ZnBiS (Pnma)

The starting structure is that of CuAsS (Pnma), with Cu replaced by Zn and As replaced by Bi.

How was it computed?
The geometry is from r2SCAN (VASP, 450 eV cutoff) under symmetry constraints. Values from PBEsol (VASP) and the machine-learned potential PET-OMat-S follow a separate relaxation.

Computing times, on virtual CPUs of a shared Intel Xeon server
Method | k-points | One run
r2SCAN (VASP) | 2×7×5 | not given
r2SCAN (GPAW) | 2×7×5 | 27 min on 8 CPUs
PBEsol (VASP) | 2×7×5 | not given
LAK (VASP) | 2×7×5 | not given
HSEsol (VASP) | 1×4×3 | not given
PET-OMat-S | n/a | under 1 s on 1 CPU
One run is the wall time to compute the 12-atom cell from scratch, at fixed geometry with those k-points, plus any analysis of its bands, orbitals and charges, which differs between methods.

A machine-learned potential finds that this structure, once disturbed, distorts and gains at least 114 meV per atom. The formation energy's elemental references include the S8 molecule.

Where are the atoms?
The crystal is orthorhombic (Pnma). Its primitive cell in extended XYZ format, in Å:
12
Lattice="13.8956 0 0 0 3.9986 0 0 0 5.9472" pbc="T T T"
S 11.16 2.999 5.63
S 4.212 2.999 3.291
S 2.736 1 0.318
S 9.684 1 2.656
Zn 4.111 1 2.132
Zn 2.837 2.999 5.105
Zn 9.785 2.999 3.816
Zn 11.058 1 0.842
Bi 0.075 2.999 4.013
Bi 6.873 1 1.04
Bi 7.023 2.999 4.907
Bi 13.82 1 1.934

What does the calculation predict?
Method | Formation energy (eV/atom) | Volume per atom (Å³) | Bulk modulus (GPa)
r2SCAN | −0.328 | 27.54 | n/a
PBEsol | −0.221 | 26.37 | n/a
PET-OMat-S | −0.233 | 27.70 | 24

It has no band gap in r2SCAN.

What is known of its stability?
At 0 K, PET-OMat-S finds it unstable, with imaginary vibration at the zone centre (down to 54i cm⁻¹).